Relaxed structures: AuCu2Sn4

Films of AuCu2Sn4 were cut with (0001) or (10-11) faces. Each has the bulk's composition, and bare surfaces. Indices refer to the conventional cell of the ordered crystal (R-3m). The in-plane lattice was held at the bulk's, and all atoms relaxed.

The (0001) surface of AuCu2Sn4 (R-3m), 8.9 Å film, relaxed in r2SCAN:
7
Lattice="4.3721 0 0 -2.1861 3.7864 0 0 0 20.0694" pbc="T T F"
Sn 0 0 6.401
Cu 0 2.524 7.405
Sn 2.186 1.262 8.416
Au 0 2.524 10.035
Sn 0 0 11.654
Cu 0 2.524 12.664
Sn 2.186 1.262 13.668

The (0001) surface of AuCu2Sn4 (R-3m), 8.9 Å film, relaxed in PBEsol:
7
Lattice="4.3503 0 0 -2.1752 3.7675 0 0 0 20.0694" pbc="T T F"
Sn 0 0 6.451
Cu 0 2.512 7.409
Sn 2.175 1.256 8.518
Au 0 2.512 10.035
Sn 0 0 11.552
Cu 0 2.512 12.661
Sn 2.175 1.256 13.619

The (10-11) surface of AuCu2Sn4 (R-3m), 11.2 Å film, relaxed in r2SCAN:
21
Lattice="9.3225 0.0051 0 -1.0276 4.2497 0 0 0 23.3253" pbc="T T F"
Sn 6.412 3.8 6.781
Sn 2.976 0.72 7.027
Cu 5.601 1.354 7.809
Au 8.165 1.974 7.998
Cu 1.412 2.591 8.301
Sn 3.963 3.207 8.63
Sn 0.6 0.145 9.16
Sn 6.598 1.595 10.353
Sn 2.076 2.751 10.949
Cu 4.692 3.384 11.336
Au 7.265 4.006 11.663
Cu 1.542 0.373 11.989
Sn 4.159 1.006 12.376
Sn -0.363 2.161 12.973
Sn 5.635 3.612 14.166
Sn 2.272 0.549 14.696
Cu 4.823 1.166 15.024
Au 7.392 1.787 15.327
Cu 0.634 2.402 15.516
Sn 3.259 3.037 16.298
Sn 8.117 4.212 16.544

The (10-11) surface of AuCu2Sn4 (R-3m), 11.2 Å film, relaxed in PBEsol:
21
Lattice="9.2562 0.0003 0 -1.0224 4.2285 0 0 0 23.3253" pbc="T T F"
Sn 6.389 3.783 6.796
Sn 2.974 0.719 7.068
Cu 5.582 1.35 7.781
Au 8.142 1.969 7.995
Cu 1.426 2.583 8.309
Sn 3.976 3.199 8.675
Sn 0.605 0.146 9.218
Sn 6.572 1.589 10.324
Sn 2.042 2.732 10.946
Cu 4.663 3.365 11.33
Au 7.211 3.982 11.663
Cu 1.525 0.369 11.995
Sn 4.147 1.003 12.379
Sn -0.384 2.145 13.001
Sn 5.584 3.588 14.107
Sn 2.213 0.535 14.65
Cu 4.763 1.152 15.017
Au 7.303 1.766 15.331
Cu 0.606 2.384 15.544
Sn 3.215 3.015 16.257
Sn 8.033 4.18 16.529
